Crystal record: K6SO5 (P31m)

K6SO5 was modelled from NaS (P-62m) by replacing Na by K, then replacing 83.3% of the S by O in an ordered pattern.

Method
PBE: plane-wave DFT (VASP), gave the structure
HSE06@PBE: hybrid DFT (GPAW), at the PBE geometry
SevenNet-l3i5: machine-learned potential, relaxed for itself

Computing times, on virtual CPUs of a shared server
Method | k-points | One run
PBE (VASP) | 3×3×4 | not given
HSE06@PBE (GPAW) | 2×2×2 | 81 s on 4 CPUs
SevenNet-l3i5 | n/a | under 1 s on 1 CPU
One run is the wall time to compute the 12-atom cell from scratch, at fixed geometry with those k-points, plus any analysis of its bands, orbitals and charges, which differs between methods.

A machine-learned potential finds that this structure, once disturbed, distorts and gains at least 16 meV per atom. The formation energy's elemental references include the S8 molecule.

Structure
Trigonal, P31m (No. 157), with a = 7.428 Å, c = 5.248 Å
K 3c (0, 0.3087, 0.984), 3c (0, 0.5904, 0.491)
S 1a (0, 0, 0.411)
O 1a (0, 0, 0.733), 2b (1/3, 2/3, 0.130), 2b (1/3, 2/3, 0.836)

Properties
Band gap (eV): PBE gives 1.76, HSE06@PBE gives 3.34
Formation energy (eV/atom): PBE gives −1.042, SevenNet-l3i5 gives −1.046
Volume per atom (Å³): PBE gives 20.90, SevenNet-l3i5 gives 20.73
Harmonic-mean electron mass (m_e): PBE gives 0.732

In PBE the gap is nearly direct; the valence edge is mainly O p. Local-orbital LDA in the program SIESTA disagrees on the volume per atom, giving 18.27 Å³.

Stability
At 0 K, PBE finds no imaginary vibration at the zone centre, though SevenNet-l3i5 finds it unstable, with imaginary vibration at the zone centre (down to 26i cm⁻¹).